Relaxed structures: Mg2ScNi9

Biaxial strain was applied to Mg2ScNi9 in the (0001) plane. Positive strain is tensile. Indices refer to the conventional cell of the ordered crystal (R-3m). The atoms and the rest of the lattice relaxed, so that the only stress is the imposed one.

Mg2ScNi9 (R-3m), -1% biaxial strain in the (0001) plane, spin-polarized, relaxed in r2SCAN (VASP):
{"group": "R-3m", "cell": {"a": 4.687, "c": 23.523}, "sites": [["Mg", "6c", 0, 0, 0.1428], ["Ni", "3b", 0, 0, 0.5], ["Ni", "6c", 0, 0, 0.3338], ["Ni", "18h", 0.0024, 0.5012, 0.9164], ["Sc", "3a", 0, 0, 0]]}

Mg2ScNi9 (R-3m), -1% biaxial strain in the (0001) plane, spin-polarized, relaxed in PBEsol (VASP):
{"group": "R-3m", "cell": {"a": 4.664, "c": 23.482}, "sites": [["Mg", "6c", 0, 0, 0.1427], ["Ni", "3b", 0, 0, 0.5], ["Ni", "6c", 0, 0, 0.3335], ["Ni", "18h", 0.0019, 0.501, 0.9162], ["Sc", "3a", 0, 0, 0]]}

Mg2ScNi9 (R-3m), +1% biaxial strain in the (0001) plane, spin-polarized, relaxed in r2SCAN (VASP):
{"group": "R-3m", "cell": {"a": 4.782, "c": 23.223}, "sites": [["Mg", "6c", 0, 0, 0.1428], ["Ni", "3b", 0, 0, 0.5], ["Ni", "6c", 0, 0, 0.3337], ["Ni", "18h", 0.0026, 0.5013, 0.9164], ["Sc", "3a", 0, 0, 0]]}

Mg2ScNi9 (R-3m), +1% biaxial strain in the (0001) plane, spin-polarized, relaxed in PBEsol (VASP):
{"group": "R-3m", "cell": {"a": 4.758, "c": 23.172}, "sites": [["Mg", "6c", 0, 0, 0.1427], ["Ni", "3b", 0, 0, 0.5], ["Ni", "6c", 0, 0, 0.3336], ["Ni", "18h", 0.0023, 0.5011, 0.9163], ["Sc", "3a", 0, 0, 0]]}

Mg2ScNi9 (R-3m), +2% biaxial strain in the (0001) plane, spin-polarized, relaxed in r2SCAN (VASP):
{"group": "R-3m", "cell": {"a": 4.829, "c": 23.078}, "sites": [["Mg", "6c", 0, 0, 0.1428], ["Ni", "3b", 0, 0, 0.5], ["Ni", "6c", 0, 0, 0.3337], ["Ni", "18h", 0.0027, 0.5014, 0.9164], ["Sc", "3a", 0, 0, 0]]}

Mg2ScNi9 (R-3m), +2% biaxial strain in the (0001) plane, spin-polarized, relaxed in PBEsol (VASP):
{"group": "R-3m", "cell": {"a": 4.806, "c": 23.027}, "sites": [["Mg", "6c", 0, 0, 0.1427], ["Ni", "3b", 0, 0, 0.5], ["Ni", "6c", 0, 0, 0.3336], ["Ni", "18h", 0.0024, 0.5012, 0.9163], ["Sc", "3a", 0, 0, 0]]}

Mg2ScNi9 (R-3m), +2% biaxial strain in the (0001) plane, other dimensions held, spin-polarized, relaxed in r2SCAN (VASP):
{"group": "R-3m", "cell": {"a": 4.829, "c": 23.372}, "sites": [["Mg", "6c", 0, 0, 0.1428], ["Ni", "3b", 0, 0, 0.5], ["Ni", "6c", 0, 0, 0.3337], ["Ni", "18h", 0.0023, 0.5012, 0.9166], ["Sc", "3a", 0, 0, 0]]}

Mg2ScNi9 (R-3m), +2% biaxial strain in the (0001) plane, other dimensions held, spin-polarized, relaxed in PBEsol (VASP):
{"group": "R-3m", "cell": {"a": 4.806, "c": 23.322}, "sites": [["Mg", "6c", 0, 0, 0.1426], ["Ni", "3b", 0, 0, 0.5], ["Ni", "6c", 0, 0, 0.3336], ["Ni", "18h", 0.002, 0.501, 0.9165], ["Sc", "3a", 0, 0, 0]]}
